Relaxed structures: Hf2Co2In

Films of Hf2Co2In with (100) faces were cut to different thicknesses. Each has the bulk's composition, and bare surfaces. Indices refer to the conventional cell of the ordered crystal (P4/mbm). The in-plane lattice was held at the bulk's, and all atoms relaxed.

Hf2Co2In (P4/mbm), relaxed in PBEsol:
{"group": "P4/mbm", "cell": {"a": 7.093, "c": 3.206}, "sites": [["Co", "4h", 0.1289, 0.3711, 0.5], ["Hf", "4g", 0.164, 0.664, 0], ["In", "2b", 0, 0, 0.5]]}

Hf2Co2In (P4/mbm), relaxed in r2SCAN+rVV10:
{"group": "P4/mbm", "cell": {"a": 7.153, "c": 3.176}, "sites": [["Co", "4h", 0.1297, 0.3703, 0.5], ["Hf", "4g", 0.1629, 0.6629, 0], ["In", "2b", 0, 0, 0.5]]}

The (100) surface of Hf2Co2In (P4/mbm), 3.5 Å film, relaxed in r2SCAN:
5
Lattice="7.1788 0 0 0 3.1892 0 0 0 15.3268" pbc="T T F"
Hf 4.462 0 6.482
Co 2.482 1.595 7.034
In 0 1.595 7.663
Co 4.697 1.595 8.293
Hf 2.717 0 8.844

The (100) surface of Hf2Co2In (P4/mbm), 3.5 Å film, relaxed in PBEsol:
5
Lattice="7.0927 0 0 0 3.2056 0 0 0 15.3268" pbc="T T F"
Hf 4.427 0 6.492
Co 2.455 1.603 7.04
In 0 1.603 7.663
Co 4.638 1.603 8.286
Hf 2.665 0 8.835

The (100) surface of Hf2Co2In (P4/mbm), 3.5 Å film, relaxed in r2SCAN+rVV10:
5
Lattice="7.1538 0 0 0 3.1762 0 0 0 15.3268" pbc="T T F"
Hf 4.461 0 6.489
Co 2.479 1.588 7.018
In 0 1.588 7.663
Co 4.674 1.588 8.309
Hf 2.693 0 8.838

The (100) surface of Hf2Co2In (P4/mbm), 7.1 Å film, relaxed in r2SCAN:
10
Lattice="7.1788 0 0 0 3.1892 0 0 0 18.8731" pbc="T T F"
Hf 4.618 0 6.628
Co 2.683 1.595 6.786
In 0.042 1.595 7.54
Co 4.562 1.595 8.553
Hf 2.453 0 8.838
Hf 6.043 0 10.035
Co 0.972 1.595 10.32
In 3.632 1.595 11.333
Co 6.272 1.595 12.087
Hf 1.028 0 12.245

The (100) surface of Hf2Co2In (P4/mbm), 7.1 Å film, relaxed in PBEsol:
10
Lattice="7.0927 0 0 0 3.2056 0 0 0 18.8731" pbc="T T F"
Hf 4.553 0 6.647
Co 2.642 1.603 6.83
In 0.048 1.603 7.575
Co 4.521 1.603 8.548
Hf 2.42 0 8.859
Hf 5.967 0 10.015
Co 0.975 1.603 10.325
In 3.594 1.603 11.298
Co 6.189 1.603 12.043
Hf 1.007 0 12.226

The (100) surface of Hf2Co2In (P4/mbm), 7.1 Å film, relaxed in r2SCAN+rVV10:
10
Lattice="7.1538 0 0 0 3.1762 0 0 0 18.8731" pbc="T T F"
Hf 4.604 0 6.625
Co 2.668 1.588 6.787
In 0.042 1.588 7.547
Co 4.548 1.588 8.553
Hf 2.446 0 8.84
Hf 6.023 0 10.033
Co 0.971 1.588 10.321
In 3.619 1.588 11.326
Co 6.245 1.588 12.086
Hf 1.027 0 12.248

The (100) surface of Hf2Co2In (P4/mbm), 10.6 Å film, relaxed in r2SCAN:
15
Lattice="7.1788 0 0 0 3.1892 0 0 0 22.4195" pbc="T T F"
Hf 4.528 0 6.596
Co 2.585 1.595 6.774
In 7.145 1.595 7.53
Co 4.527 1.595 8.489
Hf 2.401 0 8.847
Hf 5.997 0 10.069
Co 0.886 1.595 10.24
In 3.589 1.595 11.21
Co 6.293 1.595 12.179
Hf 1.181 0 12.351
Hf 4.778 0 13.572
Co 2.652 1.595 13.931
In 0.034 1.595 14.89
Co 4.593 1.595 15.646
Hf 2.651 0 15.824

The (100) surface of Hf2Co2In (P4/mbm), 10.6 Å film, relaxed in PBEsol:
15
Lattice="7.0927 0 0 0 3.2056 0 0 0 22.4195" pbc="T T F"
Hf 4.445 0 6.625
Co 2.53 1.603 6.841
In 7.05 1.603 7.569
Co 4.481 1.603 8.502
Hf 2.366 0 8.885
Hf 5.913 0 10.072
Co 0.864 1.603 10.252
In 3.546 1.603 11.21
Co 6.229 1.603 12.167
Hf 1.18 0 12.347
Hf 4.726 0 13.534
Co 2.612 1.603 13.917
In 0.042 1.603 14.85
Co 4.563 1.603 15.579
Hf 2.648 0 15.795

The (100) surface of Hf2Co2In (P4/mbm), 10.6 Å film, relaxed in r2SCAN+rVV10:
15
Lattice="7.1538 0 0 0 3.1762 0 0 0 22.4195" pbc="T T F"
Hf 4.516 0 6.6
Co 2.574 1.588 6.782
In 7.12 1.588 7.544
Co 4.512 1.588 8.496
Hf 2.395 0 8.856
Hf 5.973 0 10.071
Co 0.885 1.588 10.243
In 3.577 1.588 11.21
Co 6.269 1.588 12.176
Hf 1.181 0 12.348
Hf 4.759 0 13.564
Co 2.642 1.588 13.923
In 0.034 1.588 14.875
Co 4.58 1.588 15.637
Hf 2.638 0 15.82
